Tetragonal Fe5Ni3 from first principles

Fe5Ni3 was derived from Fe5Co3 (P4/mmm) by replacing Co by Ni.

Method
PBEsol: plane-wave DFT (VASP), gave the structure
MACE-MPA-0: machine-learned potential, relaxed for itself

Computing times, on virtual CPUs of a shared Intel Xeon server
Method | k-points | One run
PBEsol (VASP) | 7×7×13 | not given
revTPSS (VASP) | 7×7×13 | not given
MACE-MPA-0 | n/a | under 1 s on 1 CPU
PBEsol+DMFT (w2dynamics) | 12×8×8 | 10 min on 16 CPUs
One run is the wall time to compute the 8-atom cell from scratch, at fixed geometry with those k-points, plus any analysis of its bands, orbitals and charges, which differs between methods. DMFT's k-points and times are for primitive cells, which can have fewer atoms, and one run covers its bands and all the iterations of its loop.

The cell's proportions changed by 44% as it relaxed. The anisotropy is the energy with the spins across an axis, as a mean over such directions, less that with them along it. Here that axis is the crystal's main axis of symmetry. It is the spin-orbit part alone, with no dipolar or shape energy, for a perfectly ordered crystal at 0 K, from the magnetic force theorem on a finer k-mesh than the one listed (in the first method, 13×13×18). In tests on 17 metals, PBEsol gave the measured sign for 16, but came within a factor of two for only 10. Bulk Fe5Ni3 was computed with parallel spins. At its relaxed geometry under PBEsol, the lower of two antiparallel starts ends within 15 meV per magnetic atom, so the true order is left open.

Structure
The crystal is tetragonal (P4/mmm). Its primitive cell in POSCAR format:
Fe5Ni3
1.0
4.9545 0 0
0 4.9545 0
0 0 3.541
Fe Ni
5 3
Direct
0 0 0
0.2506 0.2506 0.5
0.7494 0.7494 0.5
0.7494 0.2506 0.5
0.2506 0.7494 0.5
0.5 0.5 0
0 0.5 0
0.5 0 0

Properties
Property | PBEsol | MACE-MPA-0
Formation energy (eV/atom) | 0.023 | 0.008
Spin moment per atom (μB) | 1.76 | n/a
Volume per atom (Å³) | 10.87 | 11.55
Magnetocrystalline anisotropy (positive for an easy axis), in meV/atom | 0.026 | n/a

It has no band gap in PBEsol, and the states at the Fermi level are mainly Fe d and Ni d. Dynamical mean-field theory (PBEsol+DMFT in w2dynamics; U = 6.6 eV and J = 0.82 eV on Fe d; U = 8.5 eV and J = 0.93 eV on Ni d) describes the paramagnet at 600 K. Such results depend on U and J. The paramagnet is a bad metal, in which d electrons of Fe scatter too strongly to form quasiparticles, so it has no mass enhancement. It has unscreened d moments of up to 1.8 μB.

Experiment
A sample of this composition has been made, with a cell that fits Fm-3m (Kądziołka-Gaweł et al., 2008).

Stability
At 0 K, MACE-MPA-0 finds no imaginary vibration in a supercell of 64 atoms. In PBEsol it is unstable against its elements.